Relaxed structures: BN

Sheets with different numbers of (0001) layers were taken from layered BN, stacked as in the bulk. Each sheet stands free in vacuum, and its atoms and in-plane lattice relaxed.

A sheet of BN (R3m), 1 layer, relaxed in r2SCAN+rVV10 (our DFT code):
2
Lattice="2.4995 0 0 -1.2498 2.1647 0 0 0 13.003" pbc="T T F"
B 0 0 6.501
N 0 1.443 6.501

A sheet of BN (R3m), 1 layer, relaxed in rVV10 (Quantum ESPRESSO):
2
Lattice="2.5189 0 0 -1.2594 2.1814 0 0 0 13.003" pbc="T T F"
B 0 0 6.501
N 0 1.454 6.502

A sheet of BN (R3m), 1 layer, relaxed in LDA (VASP):
2
Lattice="2.4902 0 0 -1.2451 2.1566 0 0 0 13.003" pbc="T T F"
B 0 0 6.501
N 0 1.438 6.501

A sheet of BN (R3m), 2 layers, relaxed in r2SCAN+rVV10 (our DFT code):
4
Lattice="2.4999 0 0 -1.2499 2.1649 0 0 0 16.3161" pbc="T T F"
B 0 0 6.513
N 0 1.443 6.512
N 1.25 0.722 9.804
B 0 1.443 9.803

A sheet of BN (R3m), 2 layers, relaxed in rVV10 (Quantum ESPRESSO):
4
Lattice="2.5192 0 0 -1.2596 2.1817 0 0 0 16.3161" pbc="T T F"
B 0 0 6.482
N 0 1.454 6.481
N 1.26 0.727 9.835
B 0 1.454 9.834

A sheet of BN (R3m), 2 layers, relaxed in LDA (VASP):
4
Lattice="2.4907 0 0 -1.2454 2.157 0 0 0 16.3161" pbc="T T F"
B 0 0 6.547
N 0 1.438 6.546
N 1.245 0.719 9.771
B 0 1.438 9.768

A sheet of BN (R3m), 4 layers, relaxed in rVV10 (Quantum ESPRESSO):
8
Lattice="2.5193 0 0 -1.2596 2.1818 0 0 0 22.9424" pbc="T T F"
B 0 0 6.494
N 0 1.455 6.494
N 1.26 0.727 9.82
B 0 1.455 9.819
N 0 0 13.124
B 1.26 0.727 13.123
B 0 0 16.448
N 0 1.455 16.449

A sheet of BN (R3m), 4 layers, relaxed in LDA (VASP):
8
Lattice="2.491 0 0 -1.2455 2.1573 0 0 0 22.9424" pbc="T T F"
B 0 0 6.627
N 0 1.438 6.626
N 1.246 0.719 9.855
B 0 1.438 9.854
N 0 0 13.088
B 1.246 0.719 13.087
B 0 0 16.314
N 0 1.438 16.317
